Relaxed structures: Fe2Pt7

A uniaxial stress strained Fe2Pt7 along [0001]. Positive strain is tensile. Indices refer to the conventional cell of the ordered crystal (P-31m). On the cubic axes of the simpler crystal in which Fe and Pt aren't told apart, [0001] is of the type <111>. The atoms and the rest of the lattice relaxed, so that the only stress is the imposed one.

Fe2Pt7 (P-31m), +0.5% uniaxial strain along [0001], spin-polarized, relaxed in PBEsol (VASP):
{"group": "P-31m", "cell": {"a": 4.738, "c": 6.691}, "sites": [["Fe", "2c", "1/3", "2/3", 0], ["Pt", "1a", 0, 0, 0], ["Pt", "6k", 0, 0.3395, 0.323]]}

Fe2Pt7 (P-31m), +1% uniaxial strain along [0001], spin-polarized, relaxed in PBEsol (VASP):
{"group": "P-31m", "cell": {"a": 4.731, "c": 6.724}, "sites": [["Fe", "2c", "1/3", "2/3", 0], ["Pt", "1a", 0, 0, 0], ["Pt", "6k", 0, 0.3393, 0.3229]]}

Fe2Pt7 (P-31m), +1.5% uniaxial strain along [0001], spin-polarized, relaxed in PBEsol (VASP) (doubtful):
{"group": "P-31m", "cell": {"a": 4.724, "c": 6.757}, "sites": [["Fe", "2c", "1/3", "2/3", 0], ["Pt", "1a", 0, 0, 0], ["Pt", "6k", 0, 0.3391, 0.3228]]}

Fe2Pt7 (P-31m), +1.5% uniaxial strain along [0001], other dimensions held, spin-polarized, relaxed in PBEsol (VASP):
{"group": "P-31m", "cell": {"a": 4.745, "c": 6.757}, "sites": [["Fe", "2c", "1/3", "2/3", 0], ["Pt", "1a", 0, 0, 0], ["Pt", "6k", 0, 0.3393, 0.3227]]}
